Crystal record: TlInPd2F6 (Fm-3m)

This crystal was built from TlPdF3 (Pm-3m) by replacing 50% of the Tl by In in an ordered pattern.

Structure relaxed by r2SCAN in our DFT code. Relaxed separately: the hybrid HSE06 (our DFT code), PBEsol (our DFT code) and the machine-learned potential SevenNet-0.

Computing times, on virtual CPUs of a shared AMD EPYC server
Method | k-points | One run
r2SCAN (our DFT code) | 8×8×8 | 29 s on 1 CPU
r2SCAN (VASP) | 8×8×8 | not given
PBEsol (our DFT code) | 8×8×8 | 19 s on 1 CPU
MS0 (VASP) | 8×8×8 | not given
SCAN (VASP) | 8×8×8 | not given
HSE06 (our DFT code) | 8×8×8 | 54 s on 12 CPUs
SevenNet-0 | n/a | under 1 s on 1 CPU
One run is the wall time to compute the 10-atom cell from scratch, at fixed geometry with those k-points, plus any analysis of its bands, orbitals and charges, which differs between methods.

Property | r2SCAN | HSE06 | PBEsol | SevenNet-0
Formation energy (eV/atom) | −1.544 | −1.343 | −1.325 | −1.353
Volume per atom (Å³) | 15.60 | 15.84 | 15.36 | 16.20
Bulk modulus (GPa) | n/a | n/a | 84 | 63
Shear modulus (GPa) | n/a | n/a | 18 | 10
Debye temperature from elasticity (K) | n/a | n/a | 217 | 161

It has no band gap in r2SCAN. It has none in HSE06 either.

At 0 K, r2SCAN finds it unstable, with imaginary vibration at the zone centre (down to 60i cm⁻¹).

The crystal is cubic (Fm-3m). Its primitive cell in POSCAR format:
TlInPd2F6
1.0
4.2728 0 4.2728
0 4.2728 4.2728
0 -4.2728 4.2728
F Pd In Tl
6 2 1 1
Direct
0 0.5 0
0 0 0.5
0.5 0 0
0.5 0.5 0.5
0.5 0 0.5
0.5 0.5 0
0.5 0.25 0.75
0.5 0.75 0.25
0 0 0
0 0.5 0.5

Pd has 6 F at 2.14 Å.